Relaxed structures: CdZnPt2F12

Biaxial strain was applied to CdZnPt2F12 in the (001) plane. Positive strain is tensile. Indices refer to the conventional cell of the ordered crystal (P-1). The atoms and the rest of the lattice relaxed, so that the only stress is the imposed one.

CdZnPt2F12 (P-1), -1.5% biaxial strain in the (001) plane, relaxed in PBE (Quantum ESPRESSO):
{"group": "P-1", "cell": {"a": 5.124, "b": 5.509, "c": 9.323, "alpha": 104.26, "beta": 90.78, "gamma": 117.65}, "sites": [["Cd", "1e", 0.5, 0.5, 0], ["F", "2i", 0.1864, 0.2351, 0.7838], ["F", "2i", 0.2008, 0.2477, 0.4478], ["F", "2i", 0.2149, 0.2488, 0.1482], ["F", "2i", 0.2684, 0.7599, 0.3785], ["F", "2i", 0.2833, 0.7761, 0.0779], ["F", "2i", 0.318, 0.7449, 0.6885], ["Pt", "2i", 0.2456, 0.0094, 0.2649], ["Zn", "1g", 0, 0.5, 0.5]]}

CdZnPt2F12 (P-1), -3% biaxial strain in the (001) plane, relaxed in PBE (Quantum ESPRESSO):
{"group": "P-1", "cell": {"a": 5.046, "b": 5.425, "c": 9.452, "alpha": 103.65, "beta": 90.96, "gamma": 117.65}, "sites": [["Cd", "1e", 0.5, 0.5, 0], ["F", "2i", 0.1934, 0.2394, 0.784], ["F", "2i", 0.2011, 0.2442, 0.4468], ["F", "2i", 0.2093, 0.251, 0.1488], ["F", "2i", 0.2726, 0.7586, 0.3781], ["F", "2i", 0.2813, 0.7795, 0.079], ["F", "2i", 0.3137, 0.7412, 0.6882], ["Pt", "2i", 0.2445, 0.0093, 0.2647], ["Zn", "1g", 0, 0.5, 0.5]]}

CdZnPt2F12 (P-1), -4.5% biaxial strain in the (001) plane, relaxed in PBE (Quantum ESPRESSO):
{"group": "P-1", "cell": {"a": 4.968, "b": 5.342, "c": 9.605, "alpha": 103.05, "beta": 91.13, "gamma": 117.65}, "sites": [["Cd", "1e", 0.5, 0.5, 0], ["F", "2i", 0.2005, 0.2435, 0.7851], ["F", "2i", 0.2009, 0.2403, 0.445], ["F", "2i", 0.2042, 0.2535, 0.1492], ["F", "2i", 0.2762, 0.7575, 0.3775], ["F", "2i", 0.28, 0.7835, 0.0804], ["F", "2i", 0.3093, 0.737, 0.6873], ["Pt", "2i", 0.2433, 0.0094, 0.2644], ["Zn", "1g", 0, 0.5, 0.5]]}

CdZnPt2F12 (P-1), -4.5% biaxial strain in the (001) plane, other dimensions held, relaxed in PBE (Quantum ESPRESSO):
{"group": "P-1", "cell": {"a": 4.968, "b": 5.342, "c": 9.165, "alpha": 104.27, "beta": 90.59, "gamma": 117.65}, "sites": [["Cd", "1e", 0.5, 0.5, 0], ["F", "2i", 0.1932, 0.2505, 0.1489], ["F", "2i", 0.2012, 0.2393, 0.7756], ["F", "2i", 0.2107, 0.2477, 0.4563], ["F", "2i", 0.2686, 0.7761, 0.0684], ["F", "2i", 0.2857, 0.7579, 0.3774], ["F", "2i", 0.308, 0.7425, 0.6971], ["Pt", "2i", 0.2435, 0.009, 0.2644], ["Zn", "1g", 0, 0.5, 0.5]]}
